Relaxed structures: Cu2ZnSnO4

In Cu2ZnSnO4, one Zn atom in 4 was replaced by Al or Ga. All runs used one cell of 32 atoms, in which the atoms and the lattice relaxed.

Cu2ZnSnO4 (Pmm2), spin-polarized, relaxed in r2SCAN+D3(BJ):
{"group": "Pmm2", "cell": {"a": 5.426, "b": 10.905, "c": 4.076}, "sites": [["Cu", "1a", 0, 0, 0.9183], ["Cu", "1b", 0, 0.5, 0.9186], ["Cu", "1c", 0.5, 0, 0.0334], ["Cu", "1d", 0.5, 0.5, 0.0322], ["O", "4i", 0.2495, 0.3754, 0.9807], ["O", "4i", 0.2498, 0.1243, 0.9815], ["Sn", "2g", 0, 0.2501, 0.258], ["Zn", "2h", 0.5, 0.25, 0.8663]]}

Cu2ZnSnO4 (Pmm2), spin-polarized, relaxed in rVV10 (doubtful):
{"group": "Pmm2", "cell": {"a": 5.545, "b": 11.135, "c": 3.944}, "sites": [["Cu", "1a", 0, 0, 0.913], ["Cu", "1b", 0, 0.5, 0.9117], ["Cu", "1c", 0.5, 0, 0.0316], ["Cu", "1d", 0.5, 0.5, 0.0323], ["O", "4i", 0.2503, 0.3762, 0.9766], ["O", "4i", 0.2504, 0.1235, 0.9757], ["Sn", "2g", 0, 0.2502, 0.2841], ["Zn", "2h", 0.5, 0.25, 0.8671]]}

Al substituting for Zn in Cu2ZnSnO4 (Pmm2), 1 in 4, spin-polarized, relaxed in r2SCAN+D3(BJ):
32
Lattice="-0.0141 -5.3978 4.0821 -0.0141 5.3978 4.0821 -10.8642 0 -4.0413" pbc="T T T"
Sn -5.435 0.008 -0.967
Cu -8.139 -2.699 -0.256
O -9.614 -3.978 -0.198
O -9.614 -1.42 -0.198
O -6.833 -1.358 0.122
O -4.044 1.361 0.143
Cu -8.154 2.699 0.063
O -4.086 -1.342 0.174
O -6.794 1.339 0.199
O -9.524 1.335 0.292
O -9.524 4.063 0.292
Cu -8.185 -0.041 0.401
Cu -2.689 0.038 0.399
Zn -5.457 -2.699 0.632
Zn -5.421 2.699 0.656
Zn -10.873 2.699 0.813
Sn -0.022 0.262 2.986
Sn -5.449 -0.008 3.115
O -1.281 -3.975 3.847
Cu -2.756 -2.699 3.823
O -1.281 -1.422 3.847
Al -0.015 -2.699 4.021
Cu -2.739 2.699 4.116
O -4.058 -1.361 4.225
O -6.847 1.358 4.204
O -6.808 -1.339 4.281
O -4.1 1.342 4.256
O -1.367 1.339 4.344
O -1.367 4.058 4.344
Cu -8.199 0.041 4.483
Cu -2.704 -0.038 4.481
Sn -0.036 -0.262 7.068

Al substituting for Zn in Cu2ZnSnO4 (Pmm2), 1 in 4, spin-polarized, relaxed in rVV10 (doubtful):
32
Lattice="-0.0072 -5.5221 4.017 -0.0072 5.5221 4.017 -11.0716 0 -3.9961" pbc="T T T"
Sn -5.539 0.001 -1.023
O -9.798 -4.056 -0.172
Cu -8.295 -2.761 -0.231
O -9.798 -1.466 -0.172
Cu -8.296 2.761 0.004
O -6.967 -1.387 0.158
O -4.158 -1.38 0.203
O -9.693 1.37 0.216
O -6.915 1.376 0.204
O -4.107 1.391 0.161
O -9.693 4.152 0.216
Cu -8.341 -0.034 0.411
Cu -2.735 0.033 0.414
Zn -5.564 -2.761 0.647
Zn -11.074 2.761 0.736
Zn -5.515 2.761 0.652
Sn -0.011 0.231 2.833
Sn -5.546 -0.001 2.994
O -1.296 -4.051 3.821
Cu -2.794 -2.761 3.774
O -1.296 -1.471 3.821
Al -0.008 -2.761 3.976
Cu -2.789 2.761 4.014
O -6.923 -1.376 4.221
O -4.114 -1.391 4.178
O -6.974 1.387 4.175
O -4.165 1.38 4.22
O -1.394 1.375 4.221
O -1.394 4.148 4.221
Cu -8.349 0.034 4.428
Cu -2.742 -0.033 4.431
Sn -0.018 -0.231 6.85

Ga substituting for Zn in Cu2ZnSnO4 (Pmm2), 1 in 4, spin-polarized, relaxed in r2SCAN+D3(BJ):
32
Lattice="0.0014 -5.4097 4.0514 0.0014 5.4097 4.0514 -10.9129 0 -4.0555" pbc="T T T"
Sn -5.452 0.005 -0.99
O -9.593 -4.029 -0.254
Cu -8.145 -2.705 -0.303
O -9.593 -1.381 -0.254
Cu -8.181 2.705 0.034
O -6.847 -1.361 0.098
O -4.063 1.364 0.114
O -4.099 -1.35 0.152
O -6.814 1.347 0.168
O -9.554 1.343 0.261
O -9.554 4.067 0.261
Cu -8.201 -0.031 0.368
Cu -2.711 0.028 0.38
Zn -5.472 -2.705 0.605
Zn -5.442 2.705 0.621
Zn -10.91 2.705 0.798
Sn -0.001 0.286 2.96
Sn -5.451 -0.005 3.061
O -1.317 -4.026 3.799
Cu -2.765 -2.705 3.757
O -1.317 -1.384 3.799
Ga 0.002 -2.705 4.062
O -6.846 1.361 4.15
Cu -2.728 2.705 4.08
O -4.062 -1.364 4.165
O -6.813 -1.347 4.219
O -4.098 1.35 4.203
O -1.357 1.346 4.318
O -1.357 4.063 4.318
Cu -8.199 0.031 4.419
Cu -2.71 -0.028 4.432
Sn 0 -0.286 7.012

Ga substituting for Zn in Cu2ZnSnO4 (Pmm2), 1 in 4, spin-polarized, relaxed in rVV10 (doubtful):
32
Lattice="-0.0004 -5.5368 3.9902 -0.0004 5.5368 3.9902 -11.1257 0 -3.9894" pbc="T T T"
Sn -5.563 0.001 -1.049
Cu -8.307 -2.768 -0.258
O -9.775 -4.114 -0.177
O -9.775 -1.423 -0.177
Cu -8.339 2.768 -0.006
O -6.98 -1.39 0.133
O -4.146 1.39 0.135
O -4.177 -1.386 0.17
O -9.735 1.38 0.214
O -6.95 1.386 0.175
O -9.735 4.157 0.214
Cu -8.36 -0.023 0.389
Cu -2.766 0.022 0.389
Zn -5.577 -2.768 0.608
Zn -5.549 2.768 0.612
Sn 0 0.243 2.827
Sn -5.564 -0.001 2.941
Cu -2.82 -2.768 3.734
O -1.351 -4.114 3.813
O -1.351 -1.423 3.813
Cu -2.788 2.768 3.98
Ga 0 -2.768 4.074
O -4.147 -1.39 4.126
O -6.98 1.39 4.123
O -6.95 -1.386 4.165
O -4.177 1.386 4.161
O -1.392 1.38 4.203
O -1.392 4.157 4.203
Cu -8.36 0.023 4.38
Cu -2.767 -0.022 4.379
Zn -0.001 2.768 4.728
Sn -0.001 -0.243 6.818
